Monoclinic Hf3Co4Ni2Si6 from first principles

Hf3Co4Ni2Si6 was modelled from Hf3Co4Ni2Si6 (F222; itself made from Co2HfSi2 by substitution) by rearranging the Co and Ni atoms into a pattern of space group C2/m.

Method
We optimised the atoms and lattice with plane-wave PBEsol in VASP, keeping the symmetry. For comparison we relaxed it with the machine-learned potential PET-OMat-S.

Computing times, on virtual CPUs of a shared server
Method | k-points | One run
PBEsol (VASP) | 8×8×8 | 3.1 min on 16 CPUs
PET-OMat-S | n/a | under 1 s on 1 CPU
One run is the wall time to compute the 15-atom cell from scratch, at fixed geometry with those k-points, plus any analysis of its bands, orbitals and charges, which differs between methods.

The density of states is a broadened average over interpolated bands, and can be 20% or more from the value at the Fermi level itself. The properties listed below are for a state with no moment on Co or Ni.

Structure
The crystal is monoclinic (C2/m). Its primitive cell in POSCAR format:
Hf3Co4Ni2Si6
1.0
-5.2191 0.0015 0.0041
2.6081 4.7851 -0.002
2.6035 -0.0008 -7.8363
Si Co Ni Hf
6 4 2 3
Direct
0.9506 0.2418 0.6668
0.7134 0.7599 0.6668
0.6165 0.2418 0.9985
0.3793 0.7599 0.9985
0.2885 0.2397 0.3326
0.0415 0.762 0.3326
0.9147 0.5008 0.832
0.582 0.5008 0.1666
0.748 0.5008 0.4986
0.4153 0.5008 0.8332
0.2484 0.5008 0.4996
0.0815 0.5008 0.1657
0.3322 0.0008 0.6671
0.9977 0.0008 0.9982
0.665 0.0008 0.3326

Properties
Formation energy (eV/atom): PBEsol gives −0.827, PET-OMat-S gives −0.743
Volume per atom (Å³): PBEsol gives 13.05, PET-OMat-S gives 13.41
Bulk modulus (GPa): PET-OMat-S gives 180
Density of states within 0.4 eV of E_F (states/eV per atom): PBEsol gives 0.61

It has no band gap in PBEsol, and the states at the Fermi level are mainly Co d and Ni d.

Stability
At 0 K, PET-OMat-S finds no imaginary vibration in a supercell of 60 atoms. In PBEsol another ordering, of space group Fmmm, lies 6 meV/atom lower.